Relaxed structures: La3In4Ge

In La3In4Ge, one Ge atom in 4 was replaced by Si or Sb. All runs used one cell of 32 atoms, in which the atoms and the lattice relaxed.

La3In4Ge (I4/mcm), relaxed in r2SCAN:
{"group": "I4/mcm", "cell": {"a": 8.676, "c": 12.185}, "sites": [["Ge", "4c", 0, 0, 0], ["In", "16l", 0.142, 0.358, 0.3153], ["La", "4a", 0, 0, 0.25], ["La", "8h", 0.1663, 0.3337, 0]]}

La3In4Ge (I4/mcm), relaxed in r2SCAN+SOC:
{"group": "I4/mcm", "cell": {"a": 8.675, "c": 12.179}, "sites": [["Ge", "4c", 0, 0, 0], ["In", "16l", 0.1419, 0.3581, 0.3152], ["La", "4a", 0, 0, 0.25], ["La", "8h", 0.1664, 0.3336, 0]]}

La3In4Ge (I4/mcm), relaxed in HSE06:
{"group": "I4/mcm", "cell": {"a": 8.652, "c": 12.172}, "sites": [["Ge", "4c", 0, 0, 0], ["In", "16l", 0.1418, 0.3582, 0.3168], ["La", "4a", 0, 0, 0.25], ["La", "8h", 0.166, 0.334, 0]]}

La3In4Ge (I4/mcm), relaxed in HSEsol:
{"group": "I4/mcm", "cell": {"a": 8.554, "c": 12.038}, "sites": [["Ge", "4c", 0, 0, 0], ["In", "16l", 0.1422, 0.3578, 0.3164], ["La", "4a", 0, 0, 0.25], ["La", "8h", 0.1653, 0.3347, 0]]}

Si substituting for Ge in La3In4Ge (I4/mcm), 1 in 4, relaxed in r2SCAN:
{"group": "P4/m", "cell": {"a": 8.674, "c": 12.179}, "sites": [["Ge", "1a", 0, 0, 0], ["Ge", "1c", 0.5, 0.5, 0], ["Ge", "1d", 0.5, 0.5, 0.5], ["In", "8l", 0.1419, 0.3589, 0.3155], ["In", "8l", 0.1421, 0.6425, 0.1846], ["La", "2g", 0, 0, 0.2513], ["La", "2h", 0.5, 0.5, 0.2499], ["La", "4j", 0.1662, 0.334, 0], ["La", "4k", 0.1652, 0.6684, 0.5], ["Si", "1b", 0, 0, 0.5]]}

Si substituting for Ge in La3In4Ge (I4/mcm), 1 in 4, relaxed in PBEsol:
{"group": "P4/m", "cell": {"a": 8.534, "c": 12.008}, "sites": [["Ge", "1a", 0, 0, 0], ["Ge", "1c", 0.5, 0.5, 0], ["Ge", "1d", 0.5, 0.5, 0.5], ["In", "8l", 0.1428, 0.358, 0.3175], ["In", "8l", 0.1431, 0.6436, 0.1826], ["La", "2g", 0, 0, 0.2515], ["La", "2h", 0.5, 0.5, 0.2499], ["La", "4j", 0.1638, 0.3365, 0], ["La", "4k", 0.1626, 0.6664, 0.5], ["Si", "1b", 0, 0, 0.5]]}

Si substituting for Ge in La3In4Ge (I4/mcm), 1 in 4, relaxed in r2SCAN+SOC:
{"group": "P4/m", "cell": {"a": 8.67, "c": 12.174}, "sites": [["Ge", "1a", 0, 0, 0], ["Ge", "1c", 0.5, 0.5, 0], ["Ge", "1d", 0.5, 0.5, 0.5], ["In", "8l", 0.1419, 0.3586, 0.3153], ["In", "8l", 0.1421, 0.6424, 0.1847], ["La", "2g", 0, 0, 0.2513], ["La", "2h", 0.5, 0.5, 0.25], ["La", "4j", 0.1663, 0.3339, 0], ["La", "4k", 0.1653, 0.6683, 0.5], ["Si", "1b", 0, 0, 0.5]]}

Si substituting for Ge in La3In4Ge (I4/mcm), 1 in 4, relaxed in HSE06:
{"group": "P4/m", "cell": {"a": 8.647, "c": 12.163}, "sites": [["Ge", "1a", 0, 0, 0], ["Ge", "1c", 0.5, 0.5, 0], ["Ge", "1d", 0.5, 0.5, 0.5], ["In", "8l", 0.1419, 0.3592, 0.3169], ["In", "8l", 0.142, 0.6424, 0.1831], ["La", "2g", 0, 0, 0.2517], ["La", "2h", 0.5, 0.5, 0.2499], ["La", "4j", 0.1659, 0.3343, 0], ["La", "4k", 0.1644, 0.6687, 0.5], ["Si", "1b", 0, 0, 0.5]]}

Sb substituting for Ge in La3In4Ge (I4/mcm), 1 in 4, relaxed in r2SCAN:
{"group": "P4/m", "cell": {"a": 8.7, "c": 12.24}, "sites": [["Ge", "1a", 0, 0, 0], ["Ge", "1c", 0.5, 0.5, 0], ["Ge", "1d", 0.5, 0.5, 0.5], ["In", "8l", 0.1421, 0.6419, 0.1847], ["In", "8l", 0.1425, 0.3584, 0.3143], ["La", "2g", 0, 0, 0.2447], ["La", "2h", 0.5, 0.5, 0.2501], ["La", "4j", 0.1662, 0.3325, 0], ["La", "4k", 0.1707, 0.6595, 0.5], ["Sb", "1b", 0, 0, 0.5]]}

Sb substituting for Ge in La3In4Ge (I4/mcm), 1 in 4, relaxed in PBEsol:
{"group": "P4/m", "cell": {"a": 8.56, "c": 12.066}, "sites": [["Ge", "1a", 0, 0, 0], ["Ge", "1c", 0.5, 0.5, 0], ["Ge", "1d", 0.5, 0.5, 0.5], ["In", "8l", 0.1429, 0.6425, 0.1827], ["In", "8l", 0.1435, 0.3569, 0.3164], ["La", "2g", 0, 0, 0.245], ["La", "2h", 0.5, 0.5, 0.2501], ["La", "4j", 0.164, 0.335, 0], ["La", "4k", 0.1674, 0.6578, 0.5], ["Sb", "1b", 0, 0, 0.5]]}

Sb substituting for Ge in La3In4Ge (I4/mcm), 1 in 4, relaxed in r2SCAN+SOC:
{"group": "P4/m", "cell": {"a": 8.699, "c": 12.234}, "sites": [["Ge", "1a", 0, 0, 0], ["Ge", "1c", 0.5, 0.5, 0], ["Ge", "1d", 0.5, 0.5, 0.5], ["In", "8l", 0.142, 0.6419, 0.185], ["In", "8l", 0.1425, 0.3583, 0.3141], ["La", "2g", 0, 0, 0.2446], ["La", "2h", 0.5, 0.5, 0.2501], ["La", "4j", 0.1663, 0.3324, 0], ["La", "4k", 0.1707, 0.6594, 0.5], ["Sb", "1b", 0, 0, 0.5]]}

Sb substituting for Ge in La3In4Ge (I4/mcm), 1 in 4, relaxed in HSE06:
{"group": "P4/m", "cell": {"a": 8.678, "c": 12.216}, "sites": [["Ge", "1a", 0, 0, 0], ["Ge", "1c", 0.5, 0.5, 0], ["Ge", "1d", 0.5, 0.5, 0.5], ["In", "8l", 0.1419, 0.6416, 0.1832], ["In", "8l", 0.1427, 0.3585, 0.3157], ["La", "2g", 0, 0, 0.2453], ["La", "2h", 0.5, 0.5, 0.2501], ["La", "4j", 0.1659, 0.3326, 0], ["La", "4k", 0.1698, 0.6597, 0.5], ["Sb", "1b", 0, 0, 0.5]]}

Sb substituting for Ge in La3In4Ge (I4/mcm), 1 in 4, relaxed in HSEsol:
{"group": "P4/m", "cell": {"a": 8.58, "c": 12.083}, "sites": [["Ge", "1a", 0, 0, 0], ["Ge", "1c", 0.5, 0.5, 0], ["Ge", "1d", 0.5, 0.5, 0.5], ["In", "8l", 0.1423, 0.6421, 0.1836], ["In", "8l", 0.1429, 0.3581, 0.3155], ["La", "2g", 0, 0, 0.2454], ["La", "2h", 0.5, 0.5, 0.2502], ["La", "4j", 0.1652, 0.3335, 0], ["La", "4k", 0.169, 0.6592, 0.5], ["Sb", "1b", 0, 0, 0.5]]}
